VRu3O8 (Immm)

This crystal was built from TiRu3O8 (Immm; itself made from RuO2 by substitution) by replacing Ti by V.

Method
The geometry is from r2SCAN (our DFT code, 500 eV cutoff) under symmetry constraints. Single-point runs followed with the hybrid HSE06 (our DFT code) and the hybrid HSE12s+SOC (our DFT code). Values from PBEsol (our DFT code) follow a separate relaxation.

Computing times, on virtual CPUs of a shared AMD EPYC server
Method | k-points | One run
r2SCAN (our DFT code) | 8×8×8 | 91 s on 1 CPU
r2SCAN (VASP) | 8×8×8 | not given
PBEsol (our DFT code) | 8×8×8 | 54 s on 1 CPU
r2SCAN (our DFT code, second run) | 8×8×8 | 52 s on 1 CPU
HSE06 (our DFT code) | 8×8×8 | 85 s on 8 CPUs
HSE12s+SOC (our DFT code) | 8×8×8 | 6.9 min on 16 CPUs
One run is the wall time to compute the 12-atom cell from scratch, at fixed geometry with those k-points, plus any analysis of its bands, orbitals and charges, which differs between methods.

HSE06 tends to make a metal's bands too wide and its moments too large, so a GGA is often nearer to measurement. HSE12s+SOC tends to make a metal's bands too wide and its moments too large, so a GGA is often nearer to measurement. HSE12s is a refit of the screened hybrid HSE06, with more exact exchange of half the range. The density of states is a broadened average over interpolated bands, and can be 20% or more from the value at the Fermi level itself.

Properties
Formation energy (eV/atom): r2SCAN gives −1.517, PBEsol gives −1.432
Volume per atom (Å³): r2SCAN gives 10.28, PBEsol gives 10.16
Bulk modulus (GPa): PBEsol gives 268
Density of states within 0.4 eV of E_F (states/eV per atom): r2SCAN gives 0.53, HSE06 gives 0.23, PBEsol gives 0.57, HSE12s+SOC gives 0.21
Shear modulus (GPa): PBEsol gives 97
Debye temperature from elasticity (K): PBEsol gives 594
Highest phonon at Γ (cm⁻¹): PBEsol gives 811

It has no band gap in r2SCAN, and the states at the Fermi level are mainly Ru d and O p. It has none in HSE06 or HSE12s+SOC either.

Stability
At 0 K, PBEsol finds it unstable, with imaginary vibration at the zone centre (down to 326i cm⁻¹).

Structure
The crystal is orthorhombic (Immm). Its primitive cell in POSCAR format:
VRu3O8
1.0
-2.8759 3.2689 3.2795
2.8759 -3.2689 3.2795
2.8759 3.2689 -3.2795
O V Ru
8 1 3
Direct
0.805 0.805 0
0.195 0.195 0
0.6982 0.7309 0.4291
0.3018 0.7309 0.0327
0.7842 0.2842 0.5
0.2158 0.7158 0.5
0.6982 0.2691 0.9673
0.3018 0.2691 0.5709
0.5 0.5 0
0 0.7351 0.7351
0.5 0 0.5
0 0.2649 0.2649